Nb4Se7Te (P3m1)

Nb4Se7Te was derived from W4Se7Te (P3m1; itself made from WSe2 by substitution) by replacing W by Nb.

Method
Structure relaxed by PBE+D3(BJ) in a DFT program.

Computing times, on virtual CPUs of a shared Intel Xeon (Granite Rapids) server
Method | k-points | One run
PBE+D3(BJ) | 11×11×1 | 2.4 min on 1 CPU
One run is the wall time to compute the 12-atom cell from scratch, at fixed geometry with those k-points, plus any analysis of its bands, orbitals and charges, which differs between methods.

The density of states is a broadened average over interpolated bands, and can be 20% or more from the value at the Fermi level itself. The orbitals' densities at the program's own Fermi level add up to more than the PBE+D3(BJ) density of states. Two such values in three are over 10% too low, and some by half.

Structure
The crystal is trigonal (P3m1). Its primitive cell in extended XYZ format, in Å:
12
Lattice="-1.7243 -2.9866 0 3.4486 0 0 0 0 25.4219" pbc="T T T"
Se 1.724 -0.996 11.367
Se 0 -1.991 4.736
Se 0 -1.991 1.393
Se 1.724 -0.996 23.884
Se 0 -1.991 17.608
Se 1.724 -0.996 20.539
Se 0 -1.991 14.266
Te 1.724 -0.996 7.779
Nb 0 -1.991 9.739
Nb 1.724 -0.996 3.064
Nb 0 -1.991 22.215
Nb 1.724 -0.996 15.94

Properties
Property | PBE+D3(BJ)
Formation energy (eV/atom) | −0.789
Volume per atom (Å³) | 21.82
Density of states within 0.4 eV of E_F (states/eV per atom) | 0.76

It has no band gap in PBE+D3(BJ), and the states at the Fermi level are mainly Nb d and Se p.